Relaxed structures: In6AlP5Sb2

The amount of S in In6AlP5Sb2 was varied, by putting it in place of one P atom (site 2 of 5) in cells of 56 and 14 atoms. In each cell the atoms and the lattice relaxed.

In6AlP5Sb2 (R3m), relaxed in r2SCAN+rVV10:
{"group": "R3m", "cell": {"a": 4.238, "c": 73.329}, "sites": [["Al", "3a", 0, 0, 0.8594], ["In", "3a", 0, 0, 0.0032], ["In", "3a", 0, 0, 0.1405], ["In", "3a", 0, 0, 0.2821], ["In", "3a", 0, 0, 0.4283], ["In", "3a", 0, 0, 0.5697], ["In", "3a", 0, 0, 0.7158], ["P", "3a", 0, 0, 0.106], ["P", "3a", 0, 0, 0.2475], ["P", "3a", 0, 0, 0.3935], ["P", "3a", 0, 0, 0.5346], ["P", "3a", 0, 0, 0.6809], ["Sb", "3a", 0, 0, 0.8233], ["Sb", "3a", 0, 0, 0.9649]]}

In6AlP5Sb2 (R3m), relaxed in PBE0-1/3:
{"group": "R3m", "cell": {"a": 4.234, "c": 73.125}, "sites": [["Al", "3a", 0, 0, 0.8593], ["In", "3a", 0, 0, 0.003], ["In", "3a", 0, 0, 0.1407], ["In", "3a", 0, 0, 0.2823], ["In", "3a", 0, 0, 0.4284], ["In", "3a", 0, 0, 0.5699], ["In", "3a", 0, 0, 0.7157], ["P", "3a", 0, 0, 0.106], ["P", "3a", 0, 0, 0.2476], ["P", "3a", 0, 0, 0.3935], ["P", "3a", 0, 0, 0.5347], ["P", "3a", 0, 0, 0.6809], ["Sb", "3a", 0, 0, 0.8232], ["Sb", "3a", 0, 0, 0.9648]]}

S substituting for P (site 2 of 5) in In6AlP5Sb2 (R3m), 5% S, spin-polarized, relaxed in r2SCAN (doubtful: the k-mesh, or the interpolation on it, may be too coarse):
{"group": "R3m", "cell": {"a": 8.552, "c": 73.277}, "sites": [["Al", "3a", 0, 0, 0.6403], ["Al", "9b", 0.1745, 0.3489, 0.9742], ["In", "3a", 0, 0, 0.0716], ["In", "3a", 0, 0, 0.2175], ["In", "3a", 0, 0, 0.3591], ["In", "3a", 0, 0, 0.4969], ["In", "3a", 0, 0, 0.7841], ["In", "3a", 0, 0, 0.929], ["In", "9b", 0.0003, 0.5002, 0.4967], ["In", "9b", 0.0004, 0.5002, 0.0716], ["In", "9b", 0.0019, 0.501, 0.3594], ["In", "9b", 0.0023, 0.5012, 0.93], ["In", "9b", 0.1667, 0.3334, 0.1175], ["In", "9b", 0.167, 0.334, 0.5513], ["P", "3a", 0, 0, 0.1066], ["P", "3a", 0, 0, 0.2523], ["P", "3a", 0, 0, 0.3939], ["P", "3a", 0, 0, 0.8191], ["P", "9b", 0.0001, 0.5001, 0.3941], ["P", "9b", 0.0002, 0.5001, 0.1066], ["P", "9b", 0.0011, 0.5005, 0.2529], ["P", "9b", 0.0019, 0.5009, 0.9653], ["P", "9b", 0.1668, 0.3335, 0.1526], ["S", "3a", 0, 0, 0.9653], ["Sb", "3a", 0, 0, 0.5355], ["Sb", "3a", 0, 0, 0.6765], ["Sb", "9b", 0.0007, 0.5004, 0.5352], ["Sb", "9b", 0.002, 0.501, 0.6767]]}

S substituting for P (site 2 of 5) in In6AlP5Sb2 (R3m), 5% S, spin-polarized, relaxed in PBEsol (doubtful: the k-mesh, or the interpolation on it, may be too coarse):
{"group": "R3m", "cell": {"a": 8.512, "c": 72.858}, "sites": [["Al", "3a", 0, 0, 0.6401], ["Al", "9b", 0.1738, 0.3476, 0.9741], ["In", "3a", 0, 0, 0.0716], ["In", "3a", 0, 0, 0.2175], ["In", "3a", 0, 0, 0.3591], ["In", "3a", 0, 0, 0.4968], ["In", "3a", 0, 0, 0.784], ["In", "3a", 0, 0, 0.929], ["In", "9b", 0.0004, 0.5002, 0.4966], ["In", "9b", 0.0006, 0.5003, 0.0716], ["In", "9b", 0.0024, 0.5012, 0.3596], ["In", "9b", 0.0024, 0.5012, 0.93], ["In", "9b", 0.1667, 0.3334, 0.1175], ["In", "9b", 0.1671, 0.3341, 0.5513], ["P", "3a", 0, 0, 0.1067], ["P", "3a", 0, 0, 0.2523], ["P", "3a", 0, 0, 0.3939], ["P", "3a", 0, 0, 0.8191], ["P", "9b", 0.0002, 0.5001, 0.3942], ["P", "9b", 0.0003, 0.5002, 0.1066], ["P", "9b", 0.0013, 0.5006, 0.9653], ["P", "9b", 0.0013, 0.5007, 0.2529], ["P", "9b", 0.1668, 0.3335, 0.1526], ["S", "3a", 0, 0, 0.9654], ["Sb", "3a", 0, 0, 0.5355], ["Sb", "3a", 0, 0, 0.6764], ["Sb", "9b", 0.0009, 0.5004, 0.5352], ["Sb", "9b", 0.0025, 0.5013, 0.6768]]}

S substituting for P (site 2 of 5) in In6AlP5Sb2 (R3m), 5% S, spin-polarized, relaxed in r2SCAN+rVV10 (doubtful: the k-mesh, or the interpolation on it, may be too coarse):
{"group": "R3m", "cell": {"a": 8.517, "c": 72.991}, "sites": [["Al", "3a", 0, 0, 0.3598], ["Al", "9b", 0.0146, 0.5073, 0.3592], ["In", "3a", 0, 0, 0.071], ["In", "3a", 0, 0, 0.2159], ["In", "3a", 0, 0, 0.5031], ["In", "3a", 0, 0, 0.6409], ["In", "3a", 0, 0, 0.7824], ["In", "3a", 0, 0, 0.9284], ["In", "9b", 0.0001, 0.5, 0.2158], ["In", "9b", 0.0007, 0.5004, 0.782], ["In", "9b", 0.1668, 0.3337, 0.8367], ["In", "9b", 0.1669, 0.3339, 0.2617], ["In", "9b", 0.1677, 0.3354, 0.9739], ["In", "9b", 0.1678, 0.3357, 0.4033], ["P", "3a", 0, 0, 0.1809], ["P", "3a", 0, 0, 0.6061], ["P", "3a", 0, 0, 0.7477], ["P", "3a", 0, 0, 0.8934], ["P", "9b", 0.0002, 0.5001, 0.1807], ["P", "9b", 0.1668, 0.3335, 0.9392], ["P", "9b", 0.1668, 0.3336, 0.2268], ["P", "9b", 0.1672, 0.3344, 0.0804], ["P", "9b", 0.1675, 0.335, 0.368], ["S", "3a", 0, 0, 0.0346], ["Sb", "3a", 0, 0, 0.3236], ["Sb", "3a", 0, 0, 0.4645], ["Sb", "9b", 0.1671, 0.3342, 0.7981], ["Sb", "9b", 0.1678, 0.3356, 0.6567]]}

S substituting for P (site 2 of 5) in In6AlP5Sb2 (R3m), 20% S, spin-polarized, relaxed in r2SCAN:
14
Lattice="-2.1592 3.7398 0 4.3184 0 0 2.1592 -1.2466 -24.0524" pbc="T T T"
In 0 2.493 -23.831
P 4.318 0 -23.071
In 4.318 0 -20.494
P 2.159 1.247 -19.726
In 2.159 1.247 -17.156
P 0 2.493 -16.375
In 0 2.493 -13.824
Sb 4.318 0 -12.671
Al 4.318 0 -10.018
S 2.159 1.247 -9.56
In 2.159 1.247 -6.984
P 0 2.493 -6.325
In 0 2.493 -3.751
Sb 4.318 0 -2.621

S substituting for P (site 2 of 5) in In6AlP5Sb2 (R3m), 20% S, spin-polarized, relaxed in PBEsol:
14
Lattice="-2.1483 3.721 0 4.2966 0 0 2.1483 -1.2403 -23.9051" pbc="T T T"
In 0 2.481 -23.68
P 4.297 0 -22.929
In 4.297 0 -20.361
P 2.148 1.24 -19.61
In 2.148 1.24 -17.054
P 0 2.481 -16.279
In 0 2.481 -13.742
Sb 4.297 0 -12.589
Al 4.297 0 -9.943
S 2.148 1.24 -9.507
In 2.148 1.24 -6.942
P 0 2.481 -6.294
In 0 2.481 -3.733
Sb 4.297 0 -2.603

S substituting for P (site 2 of 5) in In6AlP5Sb2 (R3m), 20% S, spin-polarized, relaxed in r2SCAN+rVV10:
14
Lattice="-2.1508 3.7253 0 4.3016 0 0 2.1508 -1.2418 -23.928" pbc="T T T"
In 0 2.484 -23.709
P 4.302 0 -22.954
In 4.302 0 -20.387
P 2.151 1.242 -19.625
In 2.151 1.242 -17.064
P 0 2.484 -16.291
In 0 2.484 -13.75
Sb 4.302 0 -12.599
Al 4.302 0 -9.955
S 2.151 1.242 -9.514
In 2.151 1.242 -6.947
P 0 2.484 -6.301
In 0 2.484 -3.737
Sb 4.302 0 -2.609
